Relaxed structures: Hf2N2Se

In Hf2N2Se, a fraction x of the Hf atoms was replaced by Zr. Every composition used one cell of 10 atoms with 4 of these sites, and the atoms and the lattice relaxed.

Hf2N2Se (C2/m), relaxed in HSE06 (our DFT code):
{"group": "C2/m", "cell": {"a": 6.25, "b": 3.609, "c": 6.629, "beta": 90.0}, "sites": [["Hf", "4i", 0.1667, 0.5, 0.6949], ["N", "4i", 0.1667, 0.5, 0.3693], ["Se", "2a", 0, 0, 0]]}

Hf2N2Se (started in C2/m), relaxed in PBEsol (our DFT code):
{"group": "P-3m1", "cell": {"a": 3.59, "c": 6.582}, "sites": [["Hf", "2d", "1/3", "2/3", 0.6959], ["N", "2d", "1/3", "2/3", 0.3683], ["Se", "1a", 0, 0, 0]]}

Hf2N2Se (started in C2/m), relaxed in r2SCAN (our DFT code):
{"group": "P-3m1", "cell": {"a": 3.611, "c": 6.631}, "sites": [["Hf", "2d", "1/3", "2/3", 0.6951], ["N", "2d", "1/3", "2/3", 0.3692], ["Se", "1a", 0, 0, 0]]}

Hf2N2Se (started in C2/m), relaxed in SOGGA11 (VASP):
{"group": "P-3m1", "cell": {"a": 3.608, "c": 6.598}, "sites": [["Hf", "2d", "1/3", "2/3", 0.6953], ["N", "2d", "1/3", "2/3", 0.3692], ["Se", "1a", 0, 0, 0]]}

Hf2N2Se (started in C2/m), relaxed in r2SCAN+D3(BJ)+SOC (our DFT code):
{"group": "P-3m1", "cell": {"a": 3.597, "c": 6.601}, "sites": [["Hf", "2d", "1/3", "2/3", 0.6957], ["N", "2d", "1/3", "2/3", 0.3689], ["Se", "1a", 0, 0, 0]]}

Hf3ZrN4Se2 (Cm), relaxed in PBEsol (our DFT code):
{"group": "Cm", "cell": {"a": 14.573, "b": 3.598, "c": 6.231, "beta": 115.32}, "sites": [["Hf", "2a", 0.1524, 0.5, 0.9857], ["Hf", "2a", 0.3475, 0.5, 0.5143], ["Hf", "2a", 0.3478, 0, 0.0144], ["N", "2a", 0.1845, 0, 0.8527], ["N", "2a", 0.1845, 0.5, 0.3497], ["N", "2a", 0.3161, 0.5, 0.1492], ["N", "2a", 0.3164, 0, 0.65], ["Se", "2a", 0.4997, 0, 0.501], ["Se", "2a", 0.4999, 0.5, 0.9986], ["Zr", "2a", 0.1511, 0, 0.4845]]}

Hf3ZrN4Se2 (Cm), relaxed in r2SCAN (our DFT code):
{"group": "Cm", "cell": {"a": 14.682, "b": 3.62, "c": 6.27, "beta": 115.28}, "sites": [["Hf", "2a", 0.1529, 0.5, 0.3196], ["Hf", "2a", 0.3472, 0.5, 0.1804], ["Hf", "2a", 0.3474, 0, 0.6809], ["N", "2a", 0.185, 0, 0.5165], ["N", "2a", 0.1851, 0.5, 0.0203], ["N", "2a", 0.3157, 0.5, 0.4826], ["N", "2a", 0.316, 0, 0.9823], ["Se", "2a", 0.4997, 0, 0.4984], ["Se", "2a", 0.4998, 0.5, 0.0011], ["Zr", "2a", 0.1513, 0, 0.8179]]}

HfZrN2Se (C2/m), relaxed in PBEsol (our DFT code):
{"group": "C2/m", "cell": {"a": 14.584, "b": 3.606, "c": 6.245, "beta": 115.35}, "sites": [["Hf", "4i", 0.0972, 0.5, 0.9303], ["N", "4i", 0.0657, 0.5, 0.2311], ["N", "4i", 0.0661, 0, 0.734], ["Se", "4i", 0.2499, 0, 0.2474], ["Zr", "4i", 0.0988, 0, 0.4324]]}

HfZrN2Se (C2/m), relaxed in r2SCAN (our DFT code):
{"group": "C2/m", "cell": {"a": 14.699, "b": 3.63, "c": 6.287, "beta": 115.31}, "sites": [["Hf", "4i", 0.0967, 0.5, 0.9299], ["N", "4i", 0.0652, 0.5, 0.2303], ["N", "4i", 0.0656, 0, 0.7338], ["Se", "4i", 0.2499, 0, 0.2473], ["Zr", "4i", 0.0986, 0, 0.4321]]}

HfZrN2Se (C2/m), relaxed in SOGGA11 (VASP):
{"group": "C2/m", "cell": {"a": 14.606, "b": 3.617, "c": 6.264, "beta": 115.4}, "sites": [["Hf", "4i", 0.0975, 0.5, 0.2642], ["N", "4i", 0.0651, 0.5, 0.8989], ["N", "4i", 0.0657, 0, 0.3986], ["Se", "4i", 0.2497, 0, 0.2519], ["Zr", "4i", 0.0978, 0, 0.7644]]}

HfZrN2Se (C2/m), relaxed in r2SCAN+D3(BJ)+SOC (our DFT code):
{"group": "C2/m", "cell": {"a": 14.635, "b": 3.616, "c": 6.263, "beta": 115.33}, "sites": [["Hf", "4i", 0.0971, 0.5, 0.9303], ["N", "4i", 0.0654, 0.5, 0.2304], ["N", "4i", 0.0657, 0, 0.7341], ["Se", "4i", 0.2498, 0, 0.247], ["Zr", "4i", 0.099, 0, 0.4324]]}

HfZr3N4Se2 (Cm), relaxed in PBEsol (our DFT code):
{"group": "Cm", "cell": {"a": 14.597, "b": 3.614, "c": 6.259, "beta": 115.39}, "sites": [["Hf", "2a", 0.1529, 0.5, 0.3197], ["N", "2a", 0.1837, 0, 0.5155], ["N", "2a", 0.1838, 0.5, 0.0186], ["N", "2a", 0.3154, 0.5, 0.4823], ["N", "2a", 0.3157, 0, 0.9821], ["Se", "2a", 0.0001, 0.5, 0.4989], ["Se", "2a", 0.0003, 0, 0.0015], ["Zr", "2a", 0.1516, 0, 0.8181], ["Zr", "2a", 0.3481, 0.5, 0.1814], ["Zr", "2a", 0.3485, 0, 0.6819]]}

HfZr3N4Se2 (Cm), relaxed in r2SCAN (our DFT code):
{"group": "Cm", "cell": {"a": 14.719, "b": 3.64, "c": 6.304, "beta": 115.36}, "sites": [["Hf", "2a", 0.1534, 0.5, 0.3202], ["N", "2a", 0.1842, 0, 0.5155], ["N", "2a", 0.1842, 0.5, 0.0195], ["N", "2a", 0.3148, 0.5, 0.4818], ["N", "2a", 0.315, 0, 0.9814], ["Se", "2a", 0.0002, 0.5, 0.4989], ["Se", "2a", 0.0003, 0, 0.0016], ["Zr", "2a", 0.1518, 0, 0.8184], ["Zr", "2a", 0.3479, 0.5, 0.1811], ["Zr", "2a", 0.3482, 0, 0.6816]]}

Zr2N2Se (C2/m), relaxed in HSE06 (our DFT code):
{"group": "C2/m", "cell": {"a": 6.292, "b": 3.634, "c": 6.632, "beta": 90.0}, "sites": [["N", "4i", 0.1667, 0.5, 0.3694], ["Se", "2a", 0, 0, 0], ["Zr", "4i", 0.1667, 0.5, 0.6951]]}

Zr2N2Se (started in C2/m), relaxed in PBEsol (our DFT code):
{"group": "P-3m1", "cell": {"a": 3.622, "c": 6.597}, "sites": [["N", "2d", "1/3", "2/3", 0.3682], ["Se", "1a", 0, 0, 0], ["Zr", "2d", "1/3", "2/3", 0.6962]]}

Zr2N2Se (started in C2/m), relaxed in r2SCAN (our DFT code):
{"group": "P-3m1", "cell": {"a": 3.649, "c": 6.657}, "sites": [["N", "2d", "1/3", "2/3", 0.3693], ["Se", "1a", 0, 0, 0], ["Zr", "2d", "1/3", "2/3", 0.6955]]}

Zr2N2Se (started in C2/m), relaxed in r2SCAN+D3(BJ)+SOC (our DFT code):
{"group": "P-3m1", "cell": {"a": 3.636, "c": 6.626}, "sites": [["N", "2d", "1/3", "2/3", 0.3689], ["Se", "1a", 0, 0, 0], ["Zr", "2d", "1/3", "2/3", 0.6963]]}
